Relaxed structures: NbSi2

The amount of Sc in NbSi2 was varied, by putting it in place of one Nb atom in cells of 27 and 18 atoms. In each cell the atoms and the lattice relaxed.

NbSi2 (P6222), relaxed in optB88-vdW (CP2K):
{"group": "P6_222", "cell": {"a": 4.851, "c": 6.638}, "sites": [["Nb", "3d", 0, 0.5, "1/6"], ["Si", "6j", 0.1595, 0.319, 0.5]]}

Sc substituting for Nb in NbSi2 (P6222), 11.1% Sc, relaxed in r2SCAN (VASP):
27
Lattice="-2.4029 4.162 6.6141 -2.4007 -4.1622 6.615 4.8049 -0.002 6.615" pbc="T T T"
Si -0.009 -1.34 3.316
Si 0.008 1.343 3.343
Nb -1.209 -2.077 5.522
Si 1.146 -0.662 5.512
Si -1.147 0.663 5.514
Si -1.246 -3.53 7.707
Nb 1.203 -2.088 7.711
Si 3.677 -0.682 7.726
Si -1.112 -0.643 7.717
Si 1.115 0.643 7.717
Nb -1.206 2.084 7.723
Si 0.001 -1.327 9.92
Nb -2.402 -0.01 9.912
Nb 2.404 0.018 9.918
Si 0.001 1.322 9.922
Nb -0.004 4.151 9.922
Si 1.241 -3.495 12.097
Nb -1.182 -2.091 12.132
Si -3.642 -0.668 12.125
Si 1.168 -0.666 12.092
Si -1.164 0.66 12.118
Nb 1.191 2.082 12.126
Sc 1.209 -2.079 14.332
Si -1.151 -0.638 14.323
Si 1.126 0.682 14.342
Si 0.003 1.338 16.539
Si -0.001 -1.343 16.568

Sc substituting for Nb in NbSi2 (P6222), 11.1% Sc, relaxed in PBEsol (GPAW):
27
Lattice="-2.3903 4.1402 6.6061 -2.3896 -4.1408 6.6068 4.7808 -0.001 6.6068" pbc="T T T"
Si -0.008 -1.34 3.31
Si 0.006 1.345 3.332
Nb -1.202 -2.066 5.514
Si 1.149 -0.663 5.506
Si -1.15 0.664 5.508
Si -1.236 -3.499 7.701
Nb 1.196 -2.077 7.703
Si 3.646 -0.677 7.714
Si -1.119 -0.647 7.708
Si 1.122 0.647 7.708
Nb -1.2 2.073 7.713
Si 0.001 -1.329 9.908
Nb -2.39 -0.009 9.901
Nb 2.392 0.016 9.906
Si 0.001 1.325 9.909
Nb -0.002 4.131 9.91
Si 1.228 -3.471 12.087
Nb -1.179 -2.079 12.116
Si -3.619 -0.669 12.111
Si 1.169 -0.669 12.083
Si -1.164 0.662 12.105
Nb 1.187 2.071 12.112
Sc 1.201 -2.069 14.314
Si -1.152 -0.647 14.308
Si 1.133 0.677 14.321
Si 0 -1.344 16.541
Si 0.003 1.338 16.518

Sc substituting for Nb in NbSi2 (P6222), 11.1% Sc, relaxed in optB88-vdW (CP2K):
27
Lattice="-2.4307 4.2101 6.6752 -2.428 -4.2096 6.6758 4.8597 -0.0021 6.6758" pbc="T T T"
Si -0.01 -1.363 3.346
Si 0.007 1.37 3.37
Nb -1.224 -2.099 5.573
Si 1.167 -0.675 5.562
Si -1.167 0.676 5.564
Si -1.26 -3.562 7.78
Nb 1.217 -2.113 7.783
Si -1.13 -0.653 7.788
Si 3.711 -0.685 7.795
Si 1.132 0.653 7.788
Nb -1.221 2.109 7.794
Si 0.003 -1.35 10.012
Nb -2.429 -0.012 10.003
Nb 2.432 0.021 10.008
Si -0.001 1.347 10.014
Nb -0.004 4.199 10.014
Si 1.247 -3.528 12.212
Nb -1.193 -2.116 12.245
Si -3.678 -0.678 12.237
Si 1.191 -0.68 12.207
Si -1.185 0.672 12.231
Nb 1.204 2.106 12.238
Sc 1.222 -2.103 14.464
Si -1.165 -0.654 14.458
Si 1.146 0.687 14.472
Si 0.001 -1.369 16.716
Si 0.003 1.361 16.691

Sc substituting for Nb in NbSi2 (P6222), 16.7% Sc, relaxed in r2SCAN (VASP):
{"group": "C222", "cell": {"a": 4.826, "b": 8.332, "c": 13.241}, "sites": [["Nb", "2c", 0, 0.5, 0.5], ["Nb", "4k", 0.25, 0.25, 0.1689], ["Nb", "4k", 0.25, 0.25, 0.6645], ["Sc", "2b", 0, 0.5, 0], ["Si", "4g", 0, 0.1525, 0], ["Si", "4h", 0, 0.1573, 0.5], ["Si", "8l", 0.2379, 0.0798, 0.3341], ["Si", "8l", 0.2434, 0.0819, 0.8308]]}

Sc substituting for Nb in NbSi2 (P6222), 16.7% Sc, relaxed in PBEsol (GPAW):
{"group": "C222", "cell": {"a": 4.798, "b": 8.289, "c": 13.226}, "sites": [["Nb", "2c", 0, 0.5, 0.5], ["Nb", "4k", 0.25, 0.25, 0.1685], ["Nb", "4k", 0.25, 0.25, 0.6648], ["Sc", "2b", 0, 0.5, 0], ["Si", "4g", 0, 0.1544, 0], ["Si", "4h", 0, 0.1588, 0.5], ["Si", "8l", 0.2399, 0.0803, 0.334], ["Si", "8l", 0.2448, 0.0822, 0.8313]]}

Sc substituting for Nb in NbSi2 (P6222), 16.7% Sc, relaxed in optB88-vdW (CP2K):
{"group": "C222", "cell": {"a": 4.878, "b": 8.425, "c": 13.364}, "sites": [["Nb", "2c", 0, 0.5, 0.5], ["Nb", "4k", 0.25, 0.25, 0.1685], ["Nb", "4k", 0.25, 0.25, 0.6646], ["Sc", "2b", 0, 0.5, 0], ["Si", "4g", 0, 0.1522, 0], ["Si", "4h", 0, 0.1584, 0.5], ["Si", "8l", 0.2393, 0.0802, 0.3339], ["Si", "8l", 0.2465, 0.0826, 0.8311]]}
